Relaxed structures: La2PdSi3

In La2PdSi3, one La atom in 8 (next to 4 Pd and 8 Si) was replaced by Ca, Y or Ba. All runs used one cell of 24 atoms, in which the atoms and the lattice relaxed.

La2PdSi3 (Fmmm), relaxed in r2SCAN (our DFT code):
{"group": "Fmmm", "cell": {"a": 8.333, "b": 8.829, "c": 14.394}, "sites": [["La", "8f", 0.25, 0.25, 0.25], ["La", "8h", 0, 0.2466, 0], ["Pd", "8i", 0, 0, 0.3332], ["Si", "8i", 0, 0, 0.1653], ["Si", "16n", 0.2485, 0, 0.0828]]}

La2PdSi3 (Fmmm), relaxed in PBEsol (our DFT code):
{"group": "Fmmm", "cell": {"a": 8.273, "b": 8.643, "c": 14.297}, "sites": [["La", "8f", 0.25, 0.25, 0.25], ["La", "8h", 0, 0.2472, 0], ["Pd", "8i", 0, 0, 0.3329], ["Si", "8i", 0, 0, 0.1652], ["Si", "16n", 0.2486, 0, 0.0828]]}

La2PdSi3 (Fmmm), relaxed in HSE06 (our DFT code):
{"group": "Fmmm", "cell": {"a": 8.319, "b": 8.774, "c": 14.373}, "sites": [["La", "8f", 0.25, 0.25, 0.25], ["La", "8h", 0, 0.2457, 0], ["Pd", "8i", 0, 0, 0.3332], ["Si", "8i", 0, 0, 0.1654], ["Si", "16n", 0.2487, 0, 0.0828]]}

La2PdSi3 (Fmmm), relaxed in HSE03 (our DFT code):
{"group": "Fmmm", "cell": {"a": 8.321, "b": 8.778, "c": 14.378}, "sites": [["La", "8f", 0.25, 0.25, 0.25], ["La", "8h", 0, 0.2457, 0], ["Pd", "8i", 0, 0, 0.3332], ["Si", "8i", 0, 0, 0.1653], ["Si", "16n", 0.2487, 0, 0.0828]]}

La2PdSi3 (Fmmm), relaxed in rev-vdW-DF2 (CP2K):
{"group": "Fmmm", "cell": {"a": 8.353, "b": 8.789, "c": 14.441}, "sites": [["La", "8f", 0.25, 0.25, 0.25], ["La", "8h", 0, 0.247, 0], ["Pd", "8i", 0, 0, 0.333], ["Si", "8i", 0, 0, 0.165], ["Si", "16n", 0.2485, 0, 0.0827]]}

Ca substituting for La (next to 4 Pd and 8 Si) in La2PdSi3 (Fmmm), 1 in 8, relaxed in r2SCAN (our DFT code):
{"group": "C222", "cell": {"a": 8.806, "b": 14.365, "c": 8.321}, "sites": [["Ca", "2c", 0, 0.5, 0.5], ["La", "2a", 0, 0, 0], ["La", "2b", 0, 0.5, 0], ["La", "2d", 0, 0, 0.5], ["La", "8l", 0.0037, 0.2497, 0.75], ["Pd", "8l", 0.247, 0.417, 0.2509], ["Si", "8l", 0.2476, 0.0845, 0.7493], ["Si", "8l", 0.2495, 0.3329, 0.5011], ["Si", "8l", 0.25, 0.333, 0.9983]]}

Ca substituting for La (next to 4 Pd and 8 Si) in La2PdSi3 (Fmmm), 1 in 8, relaxed in PBEsol (our DFT code):
{"group": "C222", "cell": {"a": 8.622, "b": 14.273, "c": 8.266}, "sites": [["Ca", "2c", 0, 0.5, 0.5], ["La", "2a", 0, 0, 0], ["La", "2b", 0, 0.5, 0], ["La", "2d", 0, 0, 0.5], ["La", "8l", 0.003, 0.2495, 0.7503], ["Pd", "8l", 0.247, 0.4172, 0.2511], ["Si", "8l", 0.2482, 0.0846, 0.7496], ["Si", "8l", 0.2499, 0.1672, 0.5012], ["Si", "8l", 0.2499, 0.333, 0.9987]]}

Ca substituting for La (next to 4 Pd and 8 Si) in La2PdSi3 (Fmmm), 1 in 8, relaxed in HSE06 (our DFT code):
{"group": "C222", "cell": {"a": 8.758, "b": 14.353, "c": 8.304}, "sites": [["Ca", "2c", 0, 0.5, 0.5], ["La", "2a", 0, 0, 0], ["La", "2b", 0, 0.5, 0], ["La", "2d", 0, 0, 0.5], ["La", "8l", 0.0047, 0.2495, 0.7501], ["Pd", "8l", 0.2468, 0.4171, 0.2512], ["Si", "8l", 0.2465, 0.0846, 0.7496], ["Si", "8l", 0.2495, 0.1672, 0.501], ["Si", "8l", 0.2498, 0.167, 0.9987]]}

Y substituting for La (next to 4 Pd and 8 Si) in La2PdSi3 (Fmmm), 1 in 8, relaxed in r2SCAN (our DFT code):
{"group": "C222", "cell": {"a": 8.766, "b": 14.343, "c": 8.311}, "sites": [["La", "2a", 0, 0, 0], ["La", "2b", 0, 0.5, 0], ["La", "2d", 0, 0, 0.5], ["La", "8l", 0.0036, 0.2488, 0.7499], ["Pd", "8l", 0.2439, 0.4172, 0.252], ["Si", "8l", 0.2464, 0.416, 0.7485], ["Si", "8l", 0.2472, 0.3334, 0.5011], ["Si", "8l", 0.2498, 0.3332, 0.9986], ["Y", "2c", 0, 0.5, 0.5]]}

Y substituting for La (next to 4 Pd and 8 Si) in La2PdSi3 (Fmmm), 1 in 8, relaxed in PBEsol (our DFT code):
{"group": "C222", "cell": {"a": 8.583, "b": 14.251, "c": 8.255}, "sites": [["La", "2a", 0, 0, 0], ["La", "2b", 0, 0.5, 0], ["La", "2d", 0, 0, 0.5], ["La", "8l", 0.0031, 0.2486, 0.7499], ["Pd", "8l", 0.2439, 0.4174, 0.252], ["Si", "8l", 0.2465, 0.4158, 0.7488], ["Si", "8l", 0.2469, 0.3333, 0.5011], ["Si", "8l", 0.2495, 0.3332, 0.9989], ["Y", "2c", 0, 0.5, 0.5]]}

Y substituting for La (next to 4 Pd and 8 Si) in La2PdSi3 (Fmmm), 1 in 8, relaxed in HSE06 (our DFT code):
{"group": "C222", "cell": {"a": 8.713, "b": 14.326, "c": 8.295}, "sites": [["La", "2a", 0, 0, 0], ["La", "2b", 0, 0.5, 0], ["La", "2d", 0, 0, 0.5], ["La", "8l", 0.0045, 0.2488, 0.7499], ["Pd", "8l", 0.2438, 0.4173, 0.2523], ["Si", "8l", 0.2471, 0.416, 0.7488], ["Si", "8l", 0.2474, 0.3333, 0.5009], ["Si", "8l", 0.2496, 0.3332, 0.9991], ["Y", "2c", 0, 0.5, 0.5]]}

Y substituting for La (next to 4 Pd and 8 Si) in La2PdSi3 (Fmmm), 1 in 8, relaxed in rev-vdW-DF2 (CP2K):
{"group": "C222", "cell": {"a": 8.719, "b": 14.397, "c": 8.329}, "sites": [["La", "2a", 0, 0, 0], ["La", "2b", 0, 0.5, 0], ["La", "2d", 0, 0, 0.5], ["La", "8l", 0.0032, 0.2486, 0.7499], ["Pd", "8l", 0.2433, 0.4175, 0.2525], ["Si", "8l", 0.2465, 0.3333, 0.5014], ["Si", "8l", 0.2466, 0.4156, 0.7486], ["Si", "8l", 0.2493, 0.3331, 0.9989], ["Y", "2c", 0, 0.5, 0.5]]}

Ba substituting for La (next to 4 Pd and 8 Si) in La2PdSi3 (Fmmm), 1 in 8, relaxed in r2SCAN (our DFT code):
{"group": "C222", "cell": {"a": 8.919, "b": 14.456, "c": 8.349}, "sites": [["Ba", "2c", 0, 0.5, 0.5], ["La", "2a", 0, 0, 0], ["La", "2b", 0, 0.5, 0], ["La", "2d", 0, 0, 0.5], ["La", "8l", 0.0034, 0.251, 0.7506], ["Pd", "8l", 0.2439, 0.0835, 0.2479], ["Si", "8l", 0.2419, 0.086, 0.7515], ["Si", "8l", 0.2435, 0.1683, 0.5019], ["Si", "8l", 0.2495, 0.1677, 0.9983]]}

Ba substituting for La (next to 4 Pd and 8 Si) in La2PdSi3 (Fmmm), 1 in 8, relaxed in PBEsol (our DFT code):
{"group": "C222", "cell": {"a": 8.734, "b": 14.345, "c": 8.29}, "sites": [["Ba", "2c", 0, 0.5, 0.5], ["La", "2a", 0, 0, 0], ["La", "2b", 0, 0.5, 0], ["La", "2d", 0, 0, 0.5], ["La", "8l", 0.0026, 0.2514, 0.7509], ["Pd", "8l", 0.2435, 0.0834, 0.2481], ["Si", "8l", 0.2423, 0.0858, 0.7513], ["Si", "8l", 0.2426, 0.1682, 0.5017], ["Si", "8l", 0.2491, 0.1676, 0.9983]]}

Ba substituting for La (next to 4 Pd and 8 Si) in La2PdSi3 (Fmmm), 1 in 8, relaxed in HSE06 (our DFT code):
{"group": "C222", "cell": {"a": 8.86, "b": 14.443, "c": 8.332}, "sites": [["Ba", "2c", 0, 0.5, 0.5], ["La", "2a", 0, 0, 0], ["La", "2b", 0, 0.5, 0], ["La", "2d", 0, 0, 0.5], ["La", "8l", 0.0044, 0.2506, 0.7508], ["Pd", "8l", 0.2445, 0.0835, 0.2479], ["Si", "8l", 0.2413, 0.0861, 0.7514], ["Si", "8l", 0.2434, 0.1684, 0.5017], ["Si", "8l", 0.2493, 0.1677, 0.9984]]}

Ba substituting for La (next to 4 Pd and 8 Si) in La2PdSi3 (Fmmm), 1 in 8, relaxed in HSE03 (our DFT code):
{"group": "C222", "cell": {"a": 8.865, "b": 14.446, "c": 8.336}, "sites": [["Ba", "2c", 0, 0.5, 0.5], ["La", "2a", 0, 0, 0], ["La", "2b", 0, 0.5, 0], ["La", "2d", 0, 0, 0.5], ["La", "8l", 0.0043, 0.2509, 0.7508], ["Pd", "8l", 0.2442, 0.0835, 0.248], ["Si", "8l", 0.2418, 0.0861, 0.7514], ["Si", "8l", 0.2434, 0.1684, 0.5018], ["Si", "8l", 0.2492, 0.1677, 0.9984]]}
